Relaxed structures: GaAl3N4

In GaAl3N4, every Al atom was replaced by Sc or In. Each began in the structure of GaAl3N4, and the atoms and the lattice relaxed within its symmetry.

GaSc3N4 (Cm), relaxed in PBE (VASP):
{"group": "Cm", "cell": {"a": 11.223, "b": 3.578, "c": 6.361, "beta": 124.48}, "sites": [["Ga", "2a", 0.2402, 0, 0.5819], ["N", "2a", 0.2139, 0, 0.8616], ["N", "2a", 0.2187, 0.5, 0.4007], ["N", "2a", 0.4484, 0.5, 0.2822], ["N", "2a", 0.4735, 0, 0.8101], ["Sc", "2a", 0.2188, 0.5, 0.0455], ["Sc", "2a", 0.4688, 0.5, 0.6282], ["Sc", "2a", 0.4776, 0, 0.1498]]}
